Relaxed structures: CrF6

Biaxial strain was applied to CrF6 in the (11-20) plane. Positive strain is tensile. The atoms and the rest of the lattice relaxed, so that the only stress is the imposed one.

CrF6 (R-3), relaxed in LDA (SIESTA):
{"group": "R-3", "cell": {"a": 4.572, "c": 12.506}, "sites": [["Cr", "3a", 0, 0, 0], ["F", "18f", 0.0038, 0.694, 0.0796]]}

CrF6 (R-3), -0.75% biaxial strain in the (11-20) plane, relaxed in r2SCAN+rVV10 (VASP) (doubtful: two programs disagree under rev-vdW-DF2):
{"group": "P-1", "cell": {"a": 4.669, "b": 4.67, "c": 5.037, "alpha": 62.58, "beta": 62.55, "gamma": 60.58}, "sites": [["Cr", "1a", 0, 0, 0], ["F", "2i", 0.0793, 0.7745, 0.7642], ["F", "2i", 0.2265, 0.6214, 0.2337], ["F", "2i", 0.3794, 0.0847, 0.7633]]}

CrF6 (R-3), -0.75% biaxial strain in the (11-20) plane, relaxed in rev-vdW-DF2 (VASP) (doubtful: two programs disagree under rev-vdW-DF2):
{"group": "P-1", "cell": {"a": 4.811, "b": 4.811, "c": 5.171, "alpha": 62.48, "beta": 62.46, "gamma": 60.63}, "sites": [["Cr", "1a", 0, 0, 0], ["F", "2i", 0.0788, 0.7798, 0.7687], ["F", "2i", 0.2213, 0.631, 0.229], ["F", "2i", 0.3696, 0.0849, 0.7676]]}

CrF6 (R-3), -0.75% biaxial strain in the (11-20) plane, relaxed in LDA (SIESTA):
{"group": "P-1", "cell": {"a": 4.552, "b": 4.554, "c": 4.897, "alpha": 62.49, "beta": 62.53, "gamma": 60.71}, "sites": [["Cr", "1a", 0, 0, 0], ["F", "2i", 0.088, 0.3851, 0.758], ["F", "2i", 0.2289, 0.9191, 0.2409], ["F", "2i", 0.3845, 0.7697, 0.7622]]}

CrF6 (R-3), +0.75% biaxial strain in the (11-20) plane, relaxed in r2SCAN+rVV10 (VASP) (doubtful: two programs disagree under rev-vdW-DF2):
{"group": "P-1", "cell": {"a": 4.675, "b": 4.711, "c": 5.101, "alpha": 62.67, "beta": 62.74, "gamma": 60.32}, "sites": [["Cr", "1a", 0, 0, 0], ["F", "2i", 0.0772, 0.7749, 0.7689], ["F", "2i", 0.2267, 0.6239, 0.2318], ["F", "2i", 0.3792, 0.0807, 0.766]]}

CrF6 (R-3), +0.75% biaxial strain in the (11-20) plane, relaxed in rev-vdW-DF2 (VASP) (doubtful: two programs disagree under rev-vdW-DF2):
{"group": "P-1", "cell": {"a": 4.81, "b": 4.854, "c": 5.235, "alpha": 90.33, "beta": 117.33, "gamma": 119.7}, "sites": [["Cr", "1a", 0, 0, 0], ["F", "2i", 0.1407, 0.9201, 0.7703], ["F", "2i", 0.1499, 0.7801, 0.2264], ["F", "2i", 0.4492, 0.3668, 0.2272]]}

CrF6 (R-3), +0.75% biaxial strain in the (11-20) plane, relaxed in LDA (SIESTA):
{"group": "P-1", "cell": {"a": 4.546, "b": 4.591, "c": 4.953, "alpha": 90.39, "beta": 117.21, "gamma": 119.67}, "sites": [["Cr", "1a", 0, 0, 0], ["F", "2i", 0.1471, 0.9172, 0.7604], ["F", "2i", 0.1566, 0.7709, 0.2355], ["F", "2i", 0.4677, 0.3825, 0.2364]]}

CrF6 (R-3), +1.5% biaxial strain in the (11-20) plane, relaxed in r2SCAN+rVV10 (VASP) (doubtful: two programs disagree under rev-vdW-DF2):
{"group": "P-1", "cell": {"a": 4.652, "b": 4.733, "c": 5.125, "alpha": 90.64, "beta": 116.95, "gamma": 119.41}, "sites": [["Cr", "1a", 0, 0, 0], ["F", "2i", 0.1457, 0.9199, 0.7658], ["F", "2i", 0.1551, 0.7763, 0.2285], ["F", "2i", 0.4573, 0.3732, 0.2294]]}

CrF6 (R-3), +1.5% biaxial strain in the (11-20) plane, relaxed in rev-vdW-DF2 (VASP) (doubtful: two programs disagree under rev-vdW-DF2):
{"group": "P-1", "cell": {"a": 4.792, "b": 4.876, "c": 5.261, "alpha": 90.64, "beta": 117.04, "gamma": 119.41}, "sites": [["Cr", "1a", 0, 0, 0], ["F", "2i", 0.1406, 0.9204, 0.7699], ["F", "2i", 0.1511, 0.7813, 0.2237], ["F", "2i", 0.4478, 0.3639, 0.2249]]}

CrF6 (R-3), +1.5% biaxial strain in the (11-20) plane, relaxed in LDA (SIESTA):
{"group": "P-1", "cell": {"a": 4.522, "b": 4.609, "c": 4.973, "alpha": 90.79, "beta": 116.82, "gamma": 119.33}, "sites": [["Cr", "1a", 0, 0, 0], ["F", "2i", 0.1469, 0.9172, 0.7594], ["F", "2i", 0.1582, 0.7722, 0.2327], ["F", "2i", 0.4662, 0.3794, 0.2336]]}

CrF6 (R-3), +1.5% biaxial strain in the (11-20) plane, other dimensions held, relaxed in r2SCAN+rVV10 (VASP) (doubtful: two programs disagree under rev-vdW-DF2):
{"group": "P-1", "cell": {"a": 4.691, "b": 4.744, "c": 5.135, "alpha": 62.71, "beta": 62.83, "gamma": 60.37}, "sites": [["Cr", "1a", 0, 0, 0], ["F", "2i", 0.0822, 0.3734, 0.769], ["F", "2i", 0.2269, 0.9206, 0.2307], ["F", "2i", 0.3757, 0.7765, 0.7699]]}

CrF6 (R-3), +1.5% biaxial strain in the (11-20) plane, other dimensions held, relaxed in rev-vdW-DF2 (VASP) (doubtful: two programs disagree under rev-vdW-DF2):
{"group": "P-1", "cell": {"a": 4.832, "b": 4.886, "c": 5.272, "alpha": 62.61, "beta": 62.72, "gamma": 60.37}, "sites": [["Cr", "1a", 0, 0, 0], ["F", "2i", 0.0826, 0.364, 0.7746], ["F", "2i", 0.2193, 0.9205, 0.2285], ["F", "2i", 0.3679, 0.7815, 0.7755]]}

CrF6 (R-3), +1.5% biaxial strain in the (11-20) plane, other dimensions held, relaxed in LDA (SIESTA):
{"group": "P-1", "cell": {"a": 4.571, "b": 4.623, "c": 4.992, "alpha": 62.64, "beta": 62.75, "gamma": 60.37}, "sites": [["Cr", "1a", 0, 0, 0], ["F", "2i", 0.0855, 0.3797, 0.7654], ["F", "2i", 0.2284, 0.9175, 0.2381], ["F", "2i", 0.3836, 0.7725, 0.7661]]}
